Tetragonal Pt4Cu3Al from first principles

The starting structure is a calculated one from the Alexandria database (agm006066546).

The geometry is from r2SCAN (VASP, 500 eV cutoff) under symmetry constraints. Single-point runs followed with the hybrid HSE06 (VASP). Values from PBEsol (GPAW) and the machine-learned potential MACE-MPA-0 follow a separate relaxation.

Computing times, on virtual CPUs of a shared Intel Xeon server
Method | k-points | One run
r2SCAN (VASP) | 9×9×9 | not given
r2SCAN (GPAW) | 9×9×9 | 7.2 min on 8 CPUs
PBEsol (GPAW) | 9×9×9 | 1.7 min on 8 CPUs
OFR2 (VASP) | 9×9×9 | not given
r2SCAN+rVV10 (VASP) | 9×9×9 | not given
HSE06 (VASP) | 8×8×8 | not given
MACE-MPA-0 | n/a | under 1 s on 1 CPU
One run is the wall time to compute the 8-atom cell from scratch, at fixed geometry with those k-points, plus any analysis of its bands, orbitals and charges, which differs between methods. HSE06 (VASP) takes its exact exchange from every second k-point along each axis.

HSE06 tends to make a metal's bands too wide and its moments too large, so a GGA is often nearer to measurement. The density of states is a broadened average over interpolated bands, and can be 20% or more from the value at the Fermi level itself.

The crystal is tetragonal (I4/mmm). Its primitive cell in POSCAR format:
Pt4Cu3Al
1.0
0 -3.9827 0
-3.9827 0 0
1.9913 1.9913 -6.8666
Al Cu Pt
1 3 4
Direct
0.5 0.5 0
0 0 0
0.7511 0.7511 0.5022
0.2489 0.2489 0.4978
0.8769 0.3769 0.7537
0.1231 0.6231 0.2463
0.3769 0.8769 0.7537
0.6231 0.1231 0.2463

At 0 K, MACE-MPA-0 finds no imaginary vibration in a supercell of 32 atoms.

Property | r2SCAN | HSE06 | PBEsol | MACE-MPA-0
Formation energy (eV/atom) | −0.484 | n/a | −0.429 | −0.450
Volume per atom (Å³) | 13.61 | n/a | 13.49 | 13.95
Bulk modulus (GPa) | n/a | n/a | n/a | 186
Density of states at E_F (states/eV per atom) | 0.37 | 0.26 | 0.39 | n/a

It has no band gap in r2SCAN, and the states at the Fermi level are mainly Pt d and Cu d. It has none in HSE06 either.